Relaxed structures: La3FeO6

In La3FeO6, every La atom was replaced by Sc, Ti or Lu. Each began in the structure of La3FeO6, and the atoms and the lattice relaxed within its symmetry.

La3FeO6 (Cmc21), spin-polarized, relaxed in r2SCAN (VASP):
{"group": "Cmc2_1", "cell": {"a": 9.39, "b": 11.816, "c": 5.698}, "sites": [["Fe", "4a", 0, 0.3083, 0.427], ["La", "4a", 0, 0.1054, 0.0001], ["La", "8b", 0.1936, 0.3929, 0.9628], ["O", "4a", 0, 0.2854, 0.7549], ["O", "4a", 0, 0.4549, 0.2947], ["O", "8b", 0.1521, 0.2398, 0.2605], ["O", "8b", 0.1594, 0.0115, 0.7291]]}

Sc3FeO6 (Cmc21), spin-polarized, not the ground state, relaxed in PBEsol (VASP):
{"group": "Cmc2_1", "cell": {"a": 8.246, "b": 10.34, "c": 5.128}, "sites": [["Fe", "4a", 0, 0.3068, 0.4373], ["O", "4a", 0, 0.2818, 0.7964], ["O", "4a", 0, 0.4659, 0.2538], ["O", "8b", 0.1618, 0.0223, 0.7392], ["O", "8b", 0.165, 0.2308, 0.241], ["Sc", "4a", 0, 0.0996, 0.017], ["Sc", "8b", 0.1919, 0.3969, 0.9583]]}

Ti3FeO6 (Cmc21), spin-polarized, relaxed in PBEsol (VASP):
{"group": "Cmc2_1", "cell": {"a": 7.883, "b": 9.625, "c": 4.965}, "sites": [["Fe", "4a", 0, 0.2844, 0.4337], ["O", "4a", 0, 0.2757, 0.8148], ["O", "4a", 0, 0.4676, 0.2381], ["O", "8b", 0.163, 0.0305, 0.7636], ["O", "8b", 0.185, 0.2239, 0.1975], ["Ti", "4a", 0, 0.1006, 0.0542], ["Ti", "8b", 0.1858, 0.3956, 0.9593]]}

Lu3FeO6 (Cmc21), spin-polarized, relaxed in PBEsol (VASP):
{"group": "Cmc2_1", "cell": {"a": 8.635, "b": 10.794, "c": 5.323}, "sites": [["Fe", "4a", 0, 0.3075, 0.4333], ["Lu", "4a", 0, 0.1016, 0.012], ["Lu", "8b", 0.1917, 0.3956, 0.9597], ["O", "4a", 0, 0.282, 0.7809], ["O", "4a", 0, 0.4644, 0.27], ["O", "8b", 0.161, 0.0185, 0.7366], ["O", "8b", 0.161, 0.2353, 0.2464]]}

Lu3FeO6 (Cmc21), held on the lattice of La3FeO6, spin-polarized, relaxed in r2SCAN (VASP):
{"group": "Cmc2_1", "cell": {"a": 9.39, "b": 11.816, "c": 5.699}, "sites": [["Fe", "4a", 0, 0.3046, 0.4111], ["Lu", "4a", 0, 0.084, 0.0529], ["Lu", "8b", 0.1961, 0.3853, 0.9726], ["O", "4a", 0, 0.319, 0.7467], ["O", "4a", 0, 0.4289, 0.2006], ["O", "8b", 0.1534, 0.2251, 0.2509], ["O", "8b", 0.1595, 0.0195, 0.7616]]}

Lu3FeO6 (Cmc21), held on the lattice of La3FeO6, spin-polarized, relaxed in PBEsol (VASP):
{"group": "Cmc2_1", "cell": {"a": 9.314, "b": 11.722, "c": 5.648}, "sites": [["Fe", "4a", 0, 0.3048, 0.4116], ["Lu", "4a", 0, 0.0847, 0.0525], ["Lu", "8b", 0.1961, 0.3854, 0.9733], ["O", "4a", 0, 0.3188, 0.749], ["O", "4a", 0, 0.4305, 0.2018], ["O", "8b", 0.1545, 0.2259, 0.248], ["O", "8b", 0.1594, 0.0189, 0.7621]]}
